Relaxed structures: SrIr2

In SrIr2, every Sr atom was replaced by Ca or La. Each began in the structure of SrIr2, and the atoms and the lattice relaxed within its symmetry.

SrIr2 (Fd-3m), relaxed in PBEsol (VASP):
{"group": "Fd-3m", "origin": 2, "cell": {"a": 7.648}, "sites": [["Ir", "16d", 0, 0, 0.5], ["Sr", "8a", 0.125, 0.125, 0.125]]}

SrIr2 (Fd-3m), relaxed in LDA (Quantum ESPRESSO):
{"group": "Fd-3m", "origin": 2, "cell": {"a": 7.582}, "sites": [["Ir", "16d", 0, 0, 0.5], ["Sr", "8a", 0.125, 0.125, 0.125]]}

SrIr2 (Fd-3m), relaxed in vdW-DF2 (SIESTA):
{"group": "Fd-3m", "origin": 2, "cell": {"a": 7.971}, "sites": [["Ir", "16d", 0, 0, 0.5], ["Sr", "8a", 0.125, 0.125, 0.125]]}

CaIr2 (Fd-3m), relaxed in PBEsol (VASP):
{"group": "Fd-3m", "origin": 2, "cell": {"a": 7.491}, "sites": [["Ca", "8a", 0.125, 0.125, 0.125], ["Ir", "16d", 0, 0, 0.5]]}

CaIr2 (Fd-3m), relaxed in LDA (Quantum ESPRESSO):
{"group": "Fd-3m", "origin": 2, "cell": {"a": 7.428}, "sites": [["Ca", "8a", 0.125, 0.125, 0.125], ["Ir", "16d", 0, 0, 0.5]]}

CaIr2 (Fd-3m), relaxed in vdW-DF2 (SIESTA):
{"group": "Fd-3m", "origin": 2, "cell": {"a": 7.776}, "sites": [["Ca", "8a", 0.125, 0.125, 0.125], ["Ir", "16d", 0, 0, 0.5]]}

LaIr2 (Fd-3m), relaxed in PBEsol (VASP):
{"group": "Fd-3m", "origin": 2, "cell": {"a": 7.64}, "sites": [["Ir", "16d", 0, 0, 0.5], ["La", "8a", 0.125, 0.125, 0.125]]}

LaIr2 (Fd-3m), relaxed in LDA (Quantum ESPRESSO):
{"group": "Fd-3m", "origin": 2, "cell": {"a": 7.593}, "sites": [["Ir", "16d", 0, 0, 0.5], ["La", "8a", 0.125, 0.125, 0.125]]}

LaIr2 (Fd-3m), relaxed in vdW-DF2 (SIESTA):
{"group": "Fd-3m", "origin": 2, "cell": {"a": 7.938}, "sites": [["Ir", "16d", 0, 0, 0.5], ["La", "8a", 0.125, 0.125, 0.125]]}

CaIr2 (Fd-3m), held on the lattice of SrIr2, relaxed in PBEsol (VASP):
{"group": "Fd-3m", "origin": 2, "cell": {"a": 7.648}, "sites": [["Ca", "8a", 0.125, 0.125, 0.125], ["Ir", "16d", 0, 0, 0.5]]}

CaIr2 (Fd-3m), held on the lattice of SrIr2, relaxed in LDA (Quantum ESPRESSO):
{"group": "Fd-3m", "origin": 2, "cell": {"a": 7.582}, "sites": [["Ca", "8a", 0.125, 0.125, 0.125], ["Ir", "16d", 0, 0, 0.5]]}

CaIr2 (Fd-3m), held on the lattice of SrIr2, relaxed in vdW-DF2 (SIESTA):
{"group": "Fd-3m", "origin": 2, "cell": {"a": 7.97}, "sites": [["Ca", "8a", 0.125, 0.125, 0.125], ["Ir", "16d", 0, 0, 0.5]]}
